Relaxed structures: AgIBr2

Films of AgIBr2 with (100) faces were cut to different thicknesses. Each has the bulk's composition, and bare surfaces. Indices refer to the conventional cell of the ordered crystal (C2/m). The in-plane lattice was held at the bulk's, and all atoms relaxed.

AgIBr2 (C2/m), relaxed in r2SCAN+D4:
{"group": "C2/m", "cell": {"a": 7.431, "b": 4.179, "c": 7.969, "beta": 92.24}, "sites": [["Ag", "2a", 0, 0, 0], ["Br", "4i", 0.1595, 0.5, 0.8151], ["I", "2d", 0, 0.5, 0.5]]}

The (100) surface of AgIBr2 (C2/m), 3.7 Å film, relaxed in r2SCAN:
4
Lattice="8.0215 0 0 0 4.2226 0 0 0 15.3295" pbc="T T F"
Br 6.697 0 6.616
I 4.17 0 7.665
Ag 0.16 2.111 7.665
Br 1.643 0 8.713

The (100) surface of AgIBr2 (C2/m), 3.7 Å film, relaxed in PBEsol:
4
Lattice="7.8895 0 0 0 4.1351 0 0 0 15.3295" pbc="T T F"
Br 6.609 0 6.625
I 4.102 0 7.665
Ag 0.157 2.068 7.665
Br 1.594 0 8.705

The (100) surface of AgIBr2 (C2/m), 3.7 Å film, relaxed in r2SCAN+D4:
4
Lattice="7.9686 0 0 0 4.1802 0 0 0 15.3295" pbc="T T F"
Br 6.653 0 6.579
I 4.143 0 7.665
Ag 0.159 2.09 7.665
Br 1.632 0 8.75

The (100) surface of AgIBr2 (C2/m), 3.7 Å film, relaxed in HSE06:
4
Lattice="8.1643 0 0 0 4.3045 0 0 0 15.3295" pbc="T T F"
Br 6.788 0 6.73
I 4.245 0 7.665
Ag 0.162 2.152 7.665
Br 1.701 0 8.599

The (100) surface of AgIBr2 (C2/m), 7.4 Å film, relaxed in r2SCAN:
8
Lattice="8.0215 0 0 0 4.2226 0 0 0 19.0052" pbc="T T F"
Br 6.636 0 6.404
I 4.168 0 7.516
Ag 7.765 2.111 7.819
Br 1.605 0 8.559
Br 6.895 2.111 10.446
Ag 0.735 0 11.186
I 4.332 2.111 11.489
Br 1.864 2.111 12.602

The (100) surface of AgIBr2 (C2/m), 7.4 Å film, relaxed in PBEsol:
8
Lattice="7.8895 0 0 0 4.1351 0 0 0 19.0052" pbc="T T F"
Br 6.555 0 6.446
I 4.095 0 7.569
Ag 7.626 2.068 7.841
Br 1.557 0 8.581
Br 6.803 2.068 10.424
Ag 0.734 0 11.164
I 4.265 2.068 11.436
Br 1.805 2.068 12.559

The (100) surface of AgIBr2 (C2/m), 7.4 Å film, relaxed in r2SCAN+D4:
8
Lattice="7.9686 0 0 0 4.1802 0 0 0 19.0052" pbc="T T F"
Br 6.643 0 6.392
I 4.194 0 7.536
Ag 7.789 2.09 7.817
Br 1.642 0 8.601
Br 6.802 2.09 10.404
Ag 0.656 0 11.188
I 4.25 2.09 11.469
Br 1.801 2.09 12.613

The (100) surface of AgIBr2 (C2/m), 7.4 Å film, relaxed in HSE06:
8
Lattice="8.1643 0 0 0 4.3045 0 0 0 19.0052" pbc="T T F"
Br 6.532 0 6.482
I 4.035 0 7.462
Ag 7.68 2.152 7.84
Br 1.48 0 8.439
Br 7.172 2.152 10.567
Ag 0.971 0 11.165
I 4.616 2.152 11.543
Br 2.119 2.152 12.523

The (100) surface of AgIBr2 (C2/m), 11.0 Å film, relaxed in r2SCAN:
12
Lattice="8.0215 0 0 0 4.2226 0 0 0 22.6809" pbc="T T F"
Br 6.666 0 6.383
I 4.193 0 7.504
Ag 7.968 2.111 7.681
Br 1.649 0 8.615
Br 6.822 2.111 10.24
Ag 0.319 0 11.34
I 4.33 2.111 11.34
Br 1.837 2.111 12.441
Br 7.011 0 14.066
Ag 0.692 2.111 15
I 4.466 0 15.177
Br 1.994 0 16.298

The (100) surface of AgIBr2 (C2/m), 11.0 Å film, relaxed in PBEsol:
12
Lattice="7.8895 0 0 0 4.1351 0 0 0 22.6809" pbc="T T F"
Br 6.616 0 6.458
I 4.154 0 7.594
Ag 7.854 2.068 7.746
Br 1.633 0 8.676
Br 6.735 2.068 10.244
Ag 0.314 0 11.34
I 4.259 2.068 11.34
Br 1.783 2.068 12.437
Br 6.884 0 14.005
Ag 0.663 2.068 14.935
I 4.363 0 15.087
Br 1.902 0 16.223

The (100) surface of AgIBr2 (C2/m), 11.0 Å film, relaxed in r2SCAN+D4:
12
Lattice="7.9686 0 0 0 4.1802 0 0 0 22.6809" pbc="T T F"
Br 6.687 0 6.391
I 4.23 0 7.54
Ag 0.025 2.09 7.705
Br 1.702 0 8.676
Br 6.778 2.09 10.22
Ag 0.317 0 11.34
I 4.301 2.09 11.34
Br 1.825 2.09 12.461
Br 6.901 0 14.004
Ag 0.609 2.09 14.976
I 4.373 0 15.141
Br 1.915 0 16.29

The (100) surface of AgIBr2 (C2/m), 11.0 Å film, relaxed in HSE06:
12
Lattice="8.1643 0 0 0 4.3045 0 0 0 22.6809" pbc="T T F"
Br 6.37 0 6.376
I 3.873 0 7.385
Ag 7.699 2.152 7.597
Br 1.33 0 8.406
Br 6.913 2.152 10.339
Ag 0.325 0 11.34
I 4.407 2.152 11.34
Br 1.901 2.152 12.342
Br 7.484 0 14.275
Ag 1.114 2.152 15.084
I 4.941 0 15.295
Br 2.444 0 16.305

The (100) surface of AgIBr2 (C2/m), 14.7 Å film, relaxed in r2SCAN:
16
Lattice="8.0215 0 0 0 4.2226 0 0 0 26.3566" pbc="T T F"
Br 6.623 0 6.331
I 4.159 0 7.463
Ag 7.872 2.111 7.667
Br 1.605 0 8.561
Br 6.814 2.111 10.233
Ag 0.459 0 11.223
I 4.296 2.111 11.32
Br 1.836 2.111 12.494
Br 6.983 0 13.862
I 4.523 0 15.037
Ag 0.339 2.111 15.133
Br 2.006 0 16.124
Br 7.214 2.111 17.796
Ag 0.947 0 18.69
I 4.66 2.111 18.893
Br 2.197 2.111 20.026

The (100) surface of AgIBr2 (C2/m), 14.7 Å film, relaxed in PBEsol:
16
Lattice="7.8895 0 0 0 4.1351 0 0 0 26.3566" pbc="T T F"
Br 6.585 0 6.45
I 4.133 0 7.602
Ag 7.769 2.068 7.771
Br 1.603 0 8.665
Br 6.759 2.068 10.29
Ag 0.498 0 11.275
I 4.257 2.068 11.365
Br 1.813 2.068 12.546
Br 6.861 0 13.811
I 4.417 0 14.992
Ag 0.287 2.068 15.082
Br 1.915 0 16.066
Br 7.071 2.068 17.692
Ag 0.905 0 18.585
I 4.541 2.068 18.755
Br 2.089 2.068 19.907

The (100) surface of AgIBr2 (C2/m), 14.7 Å film, relaxed in r2SCAN+D4:
16
Lattice="7.9686 0 0 0 4.1802 0 0 0 26.3566" pbc="T T F"
Br 6.665 0 6.352
I 4.218 0 7.515
Ag 7.922 2.09 7.702
Br 1.68 0 8.633
Br 6.796 2.09 10.236
Ag 0.478 0 11.251
I 4.293 2.09 11.337
Br 1.85 2.09 12.535
Br 6.912 0 13.821
I 4.468 0 15.019
Ag 0.315 2.09 15.105
Br 1.966 0 16.121
Br 7.081 2.09 17.724
Ag 0.839 0 18.654
I 4.543 2.09 18.842
Br 2.096 2.09 20.005
